Relaxed structures: Cd8Se5Te3

One point defect at a time was put into Cd8Se5Te3: Se vacancy (site 3 of 5); Te vacancy (site 1 of 3); Se interstitial. The perfect cell has 48 atoms. Its lattice was held, and the atoms relaxed.

Cd8Se5Te3 (P3m1), relaxed in HSE06:
{"group": "P3m1", "cell": {"a": 4.458, "c": 29.106}, "sites": [["Cd", "1a", 0, 0, 0.1165], ["Cd", "1a", 0, 0, 0.3857], ["Cd", "1a", 0, 0, 0.6239], ["Cd", "1a", 0, 0, 0.8781], ["Cd", "1c", "2/3", "1/3", 0.2514], ["Cd", "1c", "2/3", "1/3", 0.5047], ["Cd", "1c", "2/3", "1/3", 0.7433], ["Cd", "1c", "2/3", "1/3", 0.9971], ["Se", "1a", 0, 0, 0.4771], ["Se", "1a", 0, 0, 0.7156], ["Se", "1a", 0, 0, 0.9695], ["Se", "1c", "2/3", "1/3", 0.0888], ["Se", "1c", "2/3", "1/3", 0.5964], ["Te", "1a", 0, 0, 0.2142], ["Te", "1c", "2/3", "1/3", 0.3486], ["Te", "1c", "2/3", "1/3", 0.841]]}

A neutral Se vacancy (site 3 of 5) in Cd8Se5Te3 (P3m1), 48-atom cell, relaxed in HSE06:
47
Lattice="6.687 3.8607 0 0 -7.7215 0 0 0 -29.1061" pbc="T T T"
Se 0.044 -2.555 -26.588
Se 4.498 -2.549 -26.588
Se 2.278 1.312 -26.619
Cd 0.048 0.025 -25.754
Cd 2.271 -3.846 -25.745
Cd 4.494 0.025 -25.745
Te 2.217 -3.87 -22.886
Te 4.446 -0.01 -22.886
Te 6.675 3.851 -22.885
Cd 4.441 -2.584 -21.767
Cd 2.216 1.277 -21.774
Cd 6.672 1.273 -21.767
Te 4.375 -2.606 -18.917
Te 6.62 1.227 -18.917
Te 2.176 1.253 -18.929
Cd 6.62 3.819 -17.863
Cd 2.159 -3.911 -17.777
Cd 4.381 -0.04 -17.777
Se 6.584 3.799 -15.194
Se 2.123 -3.942 -15.1
Se 4.337 -0.055 -15.1
Cd 4.382 -2.655 -14.31
Cd 6.582 1.257 -14.31
Cd 2.074 1.195 -14.232
Se 4.365 -2.685 -11.633
Se 6.547 1.258 -11.633
Se 1.952 1.124 -11.538
Cd 2.092 -3.978 -10.946
Cd 4.291 -0.064 -10.946
Cd 6.393 3.688 -10.322
Se 2.236 -3.724 -8.289
Se 4.583 -0.067 -8.289
Cd 4.812 -2.927 -7.821
Cd 6.561 1.766 -7.821
Cd 2.784 1.605 -7.358
Te 0.119 -2.46 -4.904
Te 4.619 -2.532 -4.904
Te 2.299 1.324 -4.637
Cd 2.36 -3.732 -3.746
Cd 4.638 0.045 -3.746
Cd 0.003 -0.001 -3.598
Se 2.312 -3.796 -1.054
Se 4.558 0.036 -1.054
Se 0.077 0.041 -0.957
Cd 0.082 -2.55 -0.159
Cd 4.522 -2.519 -0.159
Cd 2.336 1.346 -0.205

A neutral Se vacancy (site 3 of 5) in Cd8Se5Te3 (P3m1), 48-atom cell, relaxed in PBEsol:
47
Lattice="6.6153 3.8193 0 0 -7.6387 0 0 0 -28.8026" pbc="T T T"
Se 2.24 1.291 -26.358
Se 0.03 -2.537 -26.317
Se 4.436 -2.529 -26.317
Cd 2.233 -3.815 -25.482
Cd 0.036 0.018 -25.494
Cd 4.431 0.018 -25.482
Te 2.188 -3.831 -22.651
Te 4.394 -0.013 -22.651
Te 6.598 3.806 -22.65
Cd 4.389 -2.558 -21.532
Cd 2.189 1.261 -21.54
Cd 6.597 1.256 -21.532
Te 4.33 -2.571 -18.714
Te 2.164 1.247 -18.726
Te 6.556 1.212 -18.714
Cd 6.557 3.783 -17.678
Cd 2.144 -3.866 -17.569
Cd 4.342 -0.034 -17.569
Se 6.528 3.766 -15.033
Se 2.114 -3.894 -14.917
Se 4.302 -0.046 -14.917
Cd 4.354 -2.621 -14.146
Cd 2.061 1.187 -14.062
Cd 6.525 1.257 -14.146
Se 4.33 -2.659 -11.492
Se 6.48 1.256 -11.492
Se 1.917 1.104 -11.391
Cd 2.072 -3.936 -10.811
Cd 4.245 -0.061 -10.811
Cd 6.329 3.651 -10.178
Se 2.216 -3.651 -8.184
Se 4.564 -0.079 -8.184
Cd 4.806 -2.94 -7.772
Cd 6.474 1.808 -7.772
Cd 2.778 1.601 -7.286
Te 4.573 -2.503 -4.893
Te 0.121 -2.431 -4.893
Te 2.25 1.296 -4.593
Cd 2.34 -3.695 -3.738
Cd 4.588 0.05 -3.738
Cd 6.589 3.801 -3.554
Se 2.276 -3.759 -1.069
Se 4.5 0.027 -1.069
Se 0.063 0.033 -0.942
Cd 0.069 -2.536 -0.169
Cd 4.456 -2.496 -0.169
Cd 2.306 1.329 -0.228

A neutral Se vacancy (site 3 of 5) in Cd8Se5Te3 (P3m1), 48-atom cell, relaxed in r2SCAN:
47
Lattice="6.6786 3.8559 0 0 -7.7118 0 0 0 -29.0602" pbc="T T T"
Se 0.039 -2.556 -26.553
Se 4.487 -2.549 -26.553
Se 2.27 1.308 -26.59
Cd 2.263 -3.845 -25.714
Cd 0.043 0.022 -25.724
Cd 4.483 0.022 -25.714
Te 2.212 -3.866 -22.856
Te 4.439 -0.012 -22.856
Te 6.663 3.844 -22.854
Cd 4.433 -2.581 -21.727
Cd 2.212 1.274 -21.737
Cd 6.662 1.27 -21.727
Te 4.369 -2.6 -18.879
Te 6.614 1.223 -18.879
Te 2.179 1.255 -18.894
Cd 6.616 3.817 -17.831
Cd 2.159 -3.906 -17.727
Cd 4.378 -0.037 -17.727
Se 6.583 3.798 -15.165
Se 2.125 -3.937 -15.053
Se 4.334 -0.051 -15.053
Cd 4.386 -2.651 -14.277
Cd 6.579 1.264 -14.277
Cd 2.072 1.193 -14.186
Se 4.373 -2.685 -11.604
Se 6.542 1.27 -11.604
Se 1.94 1.117 -11.496
Cd 2.092 -3.97 -10.927
Cd 4.289 -0.064 -10.927
Cd 6.388 3.685 -10.26
Se 2.237 -3.705 -8.273
Se 4.591 -0.071 -8.273
Cd 4.834 -2.943 -7.833
Cd 6.549 1.797 -7.833
Cd 2.789 1.608 -7.358
Te 0.116 -2.457 -4.919
Te 4.612 -2.531 -4.919
Te 2.28 1.314 -4.639
Cd 2.356 -3.729 -3.758
Cd 4.629 0.044 -3.758
Cd 6.663 3.844 -3.588
Se 2.305 -3.793 -1.066
Se 4.549 0.032 -1.066
Se 0.071 0.038 -0.952
Cd 0.077 -2.553 -0.168
Cd 4.508 -2.517 -0.168
Cd 2.333 1.344 -0.22

A neutral Te vacancy (site 1 of 3) in Cd8Se5Te3 (P3m1), 48-atom cell, relaxed in HSE06:
{"group": "P31m", "cell": {"a": 7.721, "c": 29.106}, "sites": [["Cd", "1a", 0, 0, 0.1191], ["Cd", "1a", 0, 0, 0.3781], ["Cd", "1a", 0, 0, 0.6117], ["Cd", "1a", 0, 0, 0.9002], ["Cd", "2b", "1/3", "2/3", 0.1215], ["Cd", "2b", "1/3", "2/3", 0.3766], ["Cd", "2b", "1/3", "2/3", 0.6199], ["Cd", "2b", "1/3", "2/3", 0.8736], ["Cd", "3c", 0, 0.2474, 0.7527], ["Cd", "3c", 0, 0.3321, 0.2567], ["Cd", "3c", 0, 0.3381, 0.4973], ["Cd", "3c", 0, 0.3386, 0.0005], ["Se", "1a", 0, 0, 0.0264], ["Se", "1a", 0, 0, 0.2852], ["Se", "1a", 0, 0, 0.521], ["Se", "2b", "1/3", "2/3", 0.0294], ["Se", "2b", "1/3", "2/3", 0.2841], ["Se", "2b", "1/3", "2/3", 0.5267], ["Se", "3c", 0, 0.3348, 0.4047], ["Se", "3c", 0, 0.3385, 0.9081], ["Te", "2b", "1/3", "2/3", 0.7781], ["Te", "3c", 0, 0.3243, 0.6546], ["Te", "3c", 0, 0.3313, 0.1579]]}

A neutral Te vacancy (site 1 of 3) in Cd8Se5Te3 (P3m1), 48-atom cell, relaxed in PBEsol:
{"group": "P31m", "cell": {"a": 7.639, "c": 28.803}, "sites": [["Cd", "1a", 0, 0, 0.1183], ["Cd", "1a", 0, 0, 0.3786], ["Cd", "1a", 0, 0, 0.6113], ["Cd", "1a", 0, 0, 0.899], ["Cd", "2b", "1/3", "2/3", 0.121], ["Cd", "2b", "1/3", "2/3", 0.3766], ["Cd", "2b", "1/3", "2/3", 0.6212], ["Cd", "2b", "1/3", "2/3", 0.8725], ["Cd", "3c", 0, 0.2411, 0.7539], ["Cd", "3c", 0, 0.3317, 0.2565], ["Cd", "3c", 0, 0.3383, 0.9997], ["Cd", "3c", 0, 0.3394, 0.4978], ["Se", "1a", 0, 0, 0.0257], ["Se", "1a", 0, 0, 0.2857], ["Se", "1a", 0, 0, 0.5207], ["Se", "2b", "1/3", "2/3", 0.0288], ["Se", "2b", "1/3", "2/3", 0.2841], ["Se", "2b", "1/3", "2/3", 0.528], ["Se", "3c", 0, 0.3353, 0.4052], ["Se", "3c", 0, 0.3397, 0.9071], ["Te", "2b", "1/3", "2/3", 0.7768], ["Te", "3c", 0, 0.3224, 0.6558], ["Te", "3c", 0, 0.331, 0.1578]]}

A neutral Te vacancy (site 1 of 3) in Cd8Se5Te3 (P3m1), 48-atom cell, relaxed in r2SCAN:
{"group": "P31m", "cell": {"a": 7.712, "c": 29.06}, "sites": [["Cd", "1a", 0, 0, 0.1184], ["Cd", "1a", 0, 0, 0.3785], ["Cd", "1a", 0, 0, 0.6114], ["Cd", "1a", 0, 0, 0.9004], ["Cd", "2b", "1/3", "2/3", 0.1213], ["Cd", "2b", "1/3", "2/3", 0.3766], ["Cd", "2b", "1/3", "2/3", 0.6203], ["Cd", "2b", "1/3", "2/3", 0.8731], ["Cd", "3c", 0, 0.2424, 0.7534], ["Cd", "3c", 0, 0.3318, 0.2568], ["Cd", "3c", 0, 0.3387, 0.4974], ["Cd", "3c", 0, 0.3389, 0.0002], ["Se", "1a", 0, 0, 0.0258], ["Se", "1a", 0, 0, 0.2856], ["Se", "1a", 0, 0, 0.5207], ["Se", "2b", "1/3", "2/3", 0.0291], ["Se", "2b", "1/3", "2/3", 0.2841], ["Se", "2b", "1/3", "2/3", 0.5271], ["Se", "3c", 0, 0.3352, 0.4048], ["Se", "3c", 0, 0.3391, 0.9077], ["Te", "2b", "1/3", "2/3", 0.7776], ["Te", "3c", 0, 0.3236, 0.6551], ["Te", "3c", 0, 0.3309, 0.1579]]}

A neutral Se interstitial in Cd8Se5Te3 (P3m1), 48-atom cell, relaxed in HSE06:
49
Lattice="6.687 3.8607 0 0 -7.7215 0 0 0 -29.1061" pbc="T T T"
Se 4.361 -2.787 -26.769
Se 2.322 1.073 -26.769
Se 6.685 0.994 -26.602
Cd 6.685 3.568 -26.131
Cd 2.255 -4.152 -25.82
Cd 4.428 -0.291 -25.82
Se 6.685 -2.581 -24.095
Te 2.338 -3.756 -22.908
Te 4.345 0.105 -22.908
Te 6.685 -3.73 -21.866
Cd 6.685 1.15 -21.884
Cd 2.438 -6.159 -21.493
Cd 4.245 -2.298 -21.493
Te 6.685 1.487 -18.973
Te 2.288 -6.14 -18.692
Te 4.395 -2.279 -18.692
Cd 6.685 -3.657 -17.869
Cd 2.155 -3.558 -17.667
Cd 4.528 0.303 -17.667
Se 6.685 -3.711 -15.195
Se 2.209 -3.682 -15.047
Se 4.474 0.178 -15.047
Cd 2.2 -6.285 -14.36
Cd 4.482 -2.424 -14.36
Cd 6.685 1.487 -14.287
Se 2.221 -6.347 -11.709
Se 4.462 -2.487 -11.709
Se 6.685 1.386 -11.652
Cd 2.238 -3.779 -10.936
Cd 6.685 -3.758 -10.916
Cd 4.445 0.082 -10.936
Se 2.233 -3.846 -8.286
Se 6.685 -3.833 -8.278
Se 4.45 0.015 -8.286
Cd 2.227 -6.418 -7.504
Cd 4.456 -2.557 -7.504
Cd 6.685 1.307 -7.546
Te 4.471 -2.672 -4.686
Te 2.212 1.188 -4.686
Te 6.685 1.226 -4.729
Cd 2.209 -3.945 -3.689
Cd 4.474 -0.084 -3.689
Cd 6.685 3.757 -3.586
Se 2.194 -3.995 -1.053
Se 4.488 -0.134 -1.053
Se 6.685 3.714 -0.944
Cd 4.401 -2.698 -0.289
Cd 2.281 1.163 -0.289
Cd 6.685 1.123 -0.181

A neutral Se interstitial in Cd8Se5Te3 (P3m1), 48-atom cell, relaxed in PBEsol:
49
Lattice="6.6153 3.8193 0 0 -7.6387 0 0 0 -28.8026" pbc="T T T"
Se 4.233 -3.061 -26.485
Se 2.378 0.759 -26.485
Se 6.613 0.833 -26.259
Cd 6.613 3.445 -25.878
Cd 2.122 -4.438 -25.47
Cd 4.489 -0.619 -25.47
Se 6.613 -2.335 -24.016
Te 2.355 -3.499 -22.689
Te 4.256 0.321 -22.689
Cd 6.613 1.365 -21.772
Te 6.613 -3.427 -21.723
Cd 2.406 -5.84 -21.228
Cd 4.205 -2.02 -21.228
Te 6.613 1.643 -18.874
Te 2.265 -5.918 -18.47
Te 4.347 -2.098 -18.47
Cd 6.613 -3.487 -17.696
Cd 2.09 -3.344 -17.493
Cd 4.521 0.476 -17.493
Se 6.613 -3.581 -15.052
Se 2.177 -3.536 -14.899
Se 4.435 0.283 -14.899
Cd 2.175 -6.117 -14.233
Cd 4.436 -2.298 -14.233
Cd 6.613 1.574 -14.115
Se 2.197 -6.24 -11.604
Se 4.414 -2.421 -11.604
Se 6.613 1.41 -11.509
Cd 2.221 -3.704 -10.822
Cd 6.613 -3.67 -10.801
Cd 4.39 0.115 -10.822
Se 2.212 -3.818 -8.197
Se 6.613 -3.795 -8.187
Se 4.399 0.002 -8.197
Cd 6.613 1.285 -7.473
Cd 2.205 -6.359 -7.407
Cd 4.406 -2.54 -7.407
Te 6.613 1.09 -4.687
Te 4.421 -2.779 -4.625
Te 2.19 1.04 -4.625
Cd 2.174 -4.036 -3.634
Cd 4.438 -0.216 -3.634
Cd 6.613 3.582 -3.521
Se 2.152 -4.138 -1.025
Se 4.459 -0.318 -1.025
Se 6.613 3.495 -0.906
Cd 4.345 -2.858 -0.282
Cd 2.267 0.961 -0.282
Cd 6.613 0.938 -0.112

A neutral Se interstitial in Cd8Se5Te3 (P3m1), 48-atom cell, relaxed in r2SCAN:
49
Lattice="6.6786 3.8559 0 0 -7.7118 0 0 0 -29.0602" pbc="T T T"
Se 4.306 -2.94 -26.743
Se 2.369 0.916 -26.743
Se 6.677 0.915 -26.521
Cd 6.677 3.524 -26.105
Cd 2.196 -4.327 -25.746
Cd 4.479 -0.471 -25.746
Se 6.677 -2.459 -24.156
Te 2.362 -3.591 -22.882
Te 4.312 0.265 -22.882
Te 6.677 -3.544 -21.881
Cd 6.677 1.304 -21.911
Cd 2.429 -5.969 -21.43
Cd 4.245 -2.113 -21.43
Te 6.677 1.554 -18.985
Te 2.289 -6.068 -18.636
Te 4.385 -2.212 -18.636
Cd 6.677 -3.605 -17.841
Cd 2.126 -3.481 -17.628
Cd 4.549 0.375 -17.628
Se 6.677 -3.678 -15.171
Se 2.201 -3.64 -15.013
Se 4.474 0.216 -15.013
Cd 2.195 -6.243 -14.343
Cd 4.479 -2.387 -14.343
Cd 6.677 1.523 -14.243
Se 2.217 -6.332 -11.695
Se 4.458 -2.476 -11.695
Se 6.677 1.392 -11.615
Cd 2.24 -3.769 -10.921
Cd 6.677 -3.739 -10.897
Cd 4.434 0.087 -10.921
Se 2.233 -3.855 -8.274
Se 6.677 -3.834 -8.263
Se 4.441 0.001 -8.274
Cd 6.677 1.295 -7.55
Cd 2.226 -6.42 -7.486
Cd 4.449 -2.565 -7.486
Te 4.465 -2.734 -4.673
Te 2.21 1.122 -4.673
Te 6.677 1.167 -4.734
Cd 2.197 -4.001 -3.679
Cd 4.477 -0.145 -3.679
Cd 6.677 3.686 -3.566
Se 2.177 -4.083 -1.048
Se 4.497 -0.227 -1.048
Se 6.677 3.615 -0.928
Cd 4.389 -2.79 -0.304
Cd 2.285 1.066 -0.304
Cd 6.677 1.034 -0.141
